Relaxed structures: Zn2WO4

In Zn2WO4, one Zn atom in 8 was replaced by Ag or In. All runs used one cell of 28 atoms, in which the atoms and the lattice relaxed.

Zn2WO4 (C2/c), relaxed in HSE06:
{"group": "C2/c", "cell": {"a": 7.987, "b": 11.004, "c": 4.794, "beta": 115.18}, "sites": [["O", "8f", 0.1486, 0.2972, 0.1767], ["O", "8f", 0.1504, 0.4506, 0.6558], ["W", "4e", 0, 0.3983, 0.25], ["Zn", "8f", 0.1446, 0.119, 0.9682]]}

In substituting for Zn in Zn2WO4 (C2/c), 1 in 8, relaxed in r2SCAN:
28
Lattice="1.9376 -5.4316 4.3956 1.9665 5.424 4.3733 -7.9475 -0.0208 -0.0035" pbc="T T T"
O -3.067 -0.52 0.693
W -4.497 1.087 1.086
O -5.96 -0.523 1.516
In 0.108 1.142 1.963
Zn -2.208 -1.339 2.324
O -4.104 -2.234 2.882
O -4.111 0.55 2.866
O -0.116 3.182 2.984
W -5.46 -1.128 3.282
O 1.161 -2.248 3.568
O -2.807 3.147 3.65
O 1.095 0.521 3.738
Zn -4.697 4.008 4.195
Zn 0.49 -3.897 4.432
Zn -1.124 -1.072 4.423
Zn -3.121 1.207 4.479
O -1.265 -3.116 5.13
O -5.073 -0.61 5.067
O -5.062 2.15 5.168
W 1.517 1.08 5.499
O -3.955 -3.237 5.797
O 0.174 2.222 5.845
O 0.082 -0.574 5.915
Zn -1.773 1.276 6.424
Zn -4.219 -1.352 6.747
O 1.877 0.495 7.266
W 0.458 -1.122 7.696
O -0.95 0.508 8.079

In substituting for Zn in Zn2WO4 (C2/c), 1 in 8, relaxed in PBEsol:
28
Lattice="1.9252 -5.4069 4.4039 1.9628 5.3917 4.3682 -7.912 -0.0271 -0.0048" pbc="T T T"
O -3.052 -0.508 0.701
W -4.497 1.068 1.079
O -5.927 -0.537 1.501
In 0.046 1.091 1.979
Zn -2.17 -1.333 2.328
O -4.054 -2.228 2.874
O -4.101 0.547 2.864
O -0.097 3.15 2.997
W -5.425 -1.124 3.277
O 1.18 -2.261 3.55
O -2.783 3.111 3.641
O 1.105 0.502 3.732
Zn -4.671 3.961 4.188
Zn 0.446 -3.836 4.439
Zn -1.239 -0.961 4.497
Zn -3.085 1.191 4.459
O -1.301 -3.08 5.144
O -5.033 -0.627 5.073
O -5.001 2.112 5.167
W 1.535 1.044 5.5
O -3.976 -3.246 5.783
O 0.197 2.209 5.846
O 0.101 -0.582 5.911
Zn -1.736 1.285 6.414
Zn -4.201 -1.383 6.749
O 1.883 0.473 7.28
W 0.467 -1.117 7.701
O -0.949 0.484 8.066

In substituting for Zn in Zn2WO4 (C2/c), 1 in 8, relaxed in HSE06:
28
Lattice="1.9762 -5.4836 4.3919 1.9739 5.4764 4.3841 -8.0221 0.002 -0.012" pbc="T T T"
O -3.059 -0.501 0.668
W -4.522 1.088 1.092
O -6.021 -0.491 1.532
In 0.196 1.201 1.935
Zn -2.244 -1.321 2.323
O -4.181 -2.211 2.888
O -4.152 0.546 2.868
O -0.157 3.253 2.975
W -5.519 -1.112 3.279
O 1.195 -2.255 3.594
O 1.094 0.516 3.748
O -2.821 3.235 3.668
Zn -4.746 4.111 4.199
Zn 0.503 -3.977 4.445
Zn -1.045 -1.213 4.403
Zn -3.212 1.255 4.503
O -5.14 -0.579 5.046
O -1.223 -3.175 5.13
O -5.173 2.187 5.152
W 1.494 1.099 5.496
O -3.934 -3.248 5.819
O 0.173 2.231 5.824
O 0.086 -0.559 5.929
Zn -1.821 1.267 6.456
Zn -4.201 -1.348 6.681
O 1.875 0.519 7.245
W 0.479 -1.111 7.7
O -0.932 0.521 8.096
